BaEu5Ca2Mg4 (I4/mmm)

BaEu5Ca2Mg4 was built from Ba3CaMg2 (P4/mmm) by replacing 83.3% of the Ba by Eu in an ordered pattern.

We optimised the atoms and lattice with plane-wave PBEsol, keeping the symmetry. For comparison we relaxed it with the machine-learned potential MACE-MPA-0 and r2SCAN.

Computing times, on virtual CPUs of a shared AMD EPYC server
Method | k-points | One run
PBEsol | 6×6×6 | 2.2 min on 2 CPUs
r2SCAN | 6×6×6 | 2.4 min on 2 CPUs
MACE-MPA-0 | n/a | under 1 s on 1 CPU
One run is the wall time to compute the 12-atom cell from scratch, at fixed geometry with those k-points, plus any analysis of its bands, orbitals and charges, which differs between methods.

PBEsol: Without U the 4f levels lie too near the Fermi level. r2SCAN: Without U the 4f levels lie too near the Fermi level. Bulk BaEu5Ca2Mg4 was computed with parallel spins. At its relaxed geometry under PBEsol, the lower of two antiparallel starts ends within 15 meV per magnetic atom, so the true order is left open.

The crystal is tetragonal (I4/mmm). Its primitive cell in POSCAR format:
BaEu5Ca2Mg4
1.0
-4.0358 4.0358 0
-4.0358 -4.0358 0
4.0358 0 12.9464
Mg Ca Eu Ba
4 2 5 1
Direct
0.0834 0.5834 0.1668
0.5834 0.0834 0.1668
0.4166 0.9166 0.8332
0.9166 0.4166 0.8332
0.25 0.75 0.5
0.75 0.25 0.5
0 0 0
0.1538 0.1538 0.3075
0.6564 0.6564 0.3128
0.3436 0.3436 0.6872
0.8462 0.8462 0.6925
0.5 0.5 0

Formation energy (eV/atom): PBEsol gives −0.037, MACE-MPA-0 gives −0.034, r2SCAN gives −0.036
Spin moment per atom (μB): PBEsol gives 3.10, r2SCAN gives 3.25
Volume per atom (Å³): PBEsol gives 35.15, MACE-MPA-0 gives 37.38, r2SCAN gives 37.95
Bulk modulus (GPa): PBEsol gives 20, MACE-MPA-0 gives 17

It has no band gap in PBEsol, and the states at the Fermi level are mainly Eu f and Eu d.

At 0 K, PBEsol finds no imaginary vibration at the zone centre.